Tetragonal LiBiGe2P4 from first principles

LiBiGe2P4 was modelled from NaBiGe2P4 (I-4; itself made from MgGeP2 by substitution) by replacing Na by Li.

PBE: plane-wave DFT (GPAW), gave the structure
PET-OMat-S: machine-learned potential, relaxed for itself

Computing times, on virtual CPUs of a shared server
Method | k-points | One run
PBE (GPAW) | 8×8×8 | 3.6 min on 2 CPUs
PET-OMat-S | n/a | under 1 s on 1 CPU
One run is the wall time to compute the 8-atom cell from scratch, at fixed geometry with those k-points, plus any analysis of its bands, orbitals and charges, which differs between methods.

A machine-learned potential finds that this structure, once disturbed, distorts and gains at least 13 meV per atom. The formation energy's elemental references include orthorhombic P.

The crystal is tetragonal, I-4 (No. 82), with a = 6.123 Å, c = 10.073 Å. Its sites are Li 2b (0, 0, 1/2); P 8g (0.207, 0.271, 0.1096); Ge 2a (0, 0, 0), 2c (0, 1/2, 1/4); Bi 2d (1/2, 0, 1/4). Li has 4 P at 2.53 Å; Ge has 4 P at 2.36 Å; Bi has 4 P at 2.82 Å.

Method | Formation energy (eV/atom) | Volume per atom (Å³)
PBE | −0.052 | 23.60
PET-OMat-S | −0.043 | 23.30

It has no band gap in PBE.

At 0 K, PET-OMat-S finds it unstable against strain.